Relaxed structures: PtTe

In PtTe, one Te atom in 14 was replaced by Ge or Sn. All runs used one cell of 28 atoms, in which the atoms and the lattice relaxed.

Ge substituting for Te in PtTe (R-3m), 1 in 14, relaxed in r2SCAN+D3(BJ):
{"group": "R3", "cell": {"a": 10.478, "c": 20.104}, "sites": [["Ge", "3a", 0, 0, 0.2898], ["Pt", "3a", 0, 0, 0.7253], ["Pt", "3a", 0, 0, 0.9871], ["Pt", "9b", 0.0459, 0.8081, 0.3918], ["Pt", "9b", 0.0498, 0.8107, 0.6523], ["Pt", "9b", 0.1385, 0.4247, 0.9851], ["Pt", "9b", 0.1453, 0.4288, 0.7279], ["Te", "3a", 0, 0, 0.4543], ["Te", "9b", 0.0479, 0.8101, 0.9243], ["Te", "9b", 0.0482, 0.81, 0.1223], ["Te", "9b", 0.1442, 0.4289, 0.4539], ["Te", "9b", 0.1452, 0.4281, 0.2569]]}

Ge substituting for Te in PtTe (R-3m), 1 in 14, relaxed in rVV10:
{"group": "R3", "cell": {"a": 10.694, "c": 20.62}, "sites": [["Ge", "3a", 0, 0, 0.1445], ["Pt", "3a", 0, 0, 0.441], ["Pt", "3a", 0, 0, 0.703], ["Pt", "9b", 0.0466, 0.2403, 0.11], ["Pt", "9b", 0.0491, 0.2379, 0.3672], ["Pt", "9b", 0.1407, 0.7125, 0.7034], ["Pt", "9b", 0.1448, 0.7172, 0.4427], ["Te", "3a", 0, 0, 0.9755], ["Te", "9b", 0.0489, 0.2378, 0.6408], ["Te", "9b", 0.0513, 0.2392, 0.8382], ["Te", "9b", 0.1433, 0.7138, 0.9725], ["Te", "9b", 0.1434, 0.7148, 0.1706]]}

Ge substituting for Te in PtTe (R-3m), 1 in 14, relaxed in r2SCAN+rVV10:
{"group": "R3", "cell": {"a": 10.484, "c": 20.215}, "sites": [["Ge", "3a", 0, 0, 0.2905], ["Pt", "3a", 0, 0, 0.725], ["Pt", "3a", 0, 0, 0.9873], ["Pt", "9b", 0.0459, 0.8082, 0.3915], ["Pt", "9b", 0.0498, 0.8107, 0.6526], ["Pt", "9b", 0.1383, 0.4245, 0.9854], ["Pt", "9b", 0.1453, 0.4288, 0.7276], ["Te", "3a", 0, 0, 0.4539], ["Te", "9b", 0.0479, 0.8101, 0.9248], ["Te", "9b", 0.0482, 0.81, 0.1218], ["Te", "9b", 0.1442, 0.4289, 0.4534], ["Te", "9b", 0.1452, 0.4281, 0.2574]]}

Sn substituting for Te in PtTe (R-3m), 1 in 14, relaxed in r2SCAN+D3(BJ):
{"group": "R3", "cell": {"a": 10.48, "c": 20.034}, "sites": [["Pt", "3a", 0, 0, 0.7263], ["Pt", "3a", 0, 0, 0.9885], ["Pt", "9b", 0.0456, 0.8061, 0.3929], ["Pt", "9b", 0.0498, 0.8112, 0.6528], ["Pt", "9b", 0.1402, 0.4278, 0.9874], ["Pt", "9b", 0.1456, 0.4279, 0.7287], ["Sn", "3a", 0, 0, 0.2561], ["Te", "3a", 0, 0, 0.4513], ["Te", "9b", 0.0481, 0.8136, 0.1244], ["Te", "9b", 0.0501, 0.8108, 0.9264], ["Te", "9b", 0.1438, 0.4269, 0.2578], ["Te", "9b", 0.1445, 0.4291, 0.4555]]}

Sn substituting for Te in PtTe (R-3m), 1 in 14, relaxed in rVV10:
{"group": "R3", "cell": {"a": 10.705, "c": 20.602}, "sites": [["Pt", "3a", 0, 0, 0.7263], ["Pt", "3a", 0, 0, 0.9887], ["Pt", "9b", 0.0461, 0.8072, 0.3924], ["Pt", "9b", 0.0496, 0.811, 0.6531], ["Pt", "9b", 0.1393, 0.4261, 0.9874], ["Pt", "9b", 0.146, 0.4281, 0.7288], ["Sn", "3a", 0, 0, 0.2578], ["Te", "3a", 0, 0, 0.4516], ["Te", "9b", 0.0485, 0.8124, 0.1238], ["Te", "9b", 0.0492, 0.8107, 0.9263], ["Te", "9b", 0.144, 0.4273, 0.258], ["Te", "9b", 0.1445, 0.429, 0.4553]]}

Sn substituting for Te in PtTe (R-3m), 1 in 14, relaxed in r2SCAN+rVV10:
{"group": "R3", "cell": {"a": 10.49, "c": 20.13}, "sites": [["Pt", "3a", 0, 0, 0.7261], ["Pt", "3a", 0, 0, 0.9888], ["Pt", "9b", 0.0456, 0.8061, 0.3925], ["Pt", "9b", 0.0499, 0.8113, 0.6531], ["Pt", "9b", 0.1397, 0.4272, 0.9876], ["Pt", "9b", 0.1457, 0.428, 0.7285], ["Sn", "3a", 0, 0, 0.2574], ["Te", "3a", 0, 0, 0.4508], ["Te", "9b", 0.0482, 0.8133, 0.1238], ["Te", "9b", 0.0498, 0.8108, 0.9269], ["Te", "9b", 0.1441, 0.427, 0.2583], ["Te", "9b", 0.1445, 0.429, 0.4549]]}
